Crystal record: Hf3ZrN4 (Pm-3m)

Hf3ZrN4 was built from HfN (Fm-3m) by replacing 25% of the Hf by Zr in an ordered pattern.

Structure relaxed by PBEsol in a DFT program. Relaxed separately: the machine-learned potential PET-OMat-S.

Computing times, on virtual CPUs of a shared Intel Xeon (Granite Rapids) server
Method | k-points | One run
PBEsol | 9×9×9 | 47 s on 1 CPU
r2SCAN | 9×9×9 | 23 s on 1 CPU
PET-OMat-S | n/a | under 1 s on 1 CPU
One run is the wall time to compute the 8-atom cell from scratch, at fixed geometry with those k-points, plus any analysis of its bands, orbitals and charges, which differs between methods.

The density of states is a broadened average over interpolated bands, and can be 20% or more from the value at the Fermi level itself.

The crystal is cubic (Pm-3m). Its primitive cell in POSCAR format:
Hf3ZrN4
1.0
0 4.5142 0
4.5142 0 0
0 0 -4.5142
N Zr Hf
4 1 3
Direct
0.5 0.5 0.5
0.5 0 0
0 0.5 0
0 0 0.5
0 0 0
0 0.5 0.5
0.5 0 0.5
0.5 0.5 0

Property | PBEsol | PET-OMat-S
Formation energy (eV/atom) | −1.892 | −1.807
Volume per atom (Å³) | 11.50 | 11.77
Bulk modulus (GPa) | n/a | 252
Density of states within 0.4 eV of E_F (states/eV per atom) | 0.30 | n/a

It has no band gap in PBEsol, and the states at the Fermi level are mainly Hf d and Zr d.

At 0 K, PBEsol finds no imaginary vibration at the zone centre.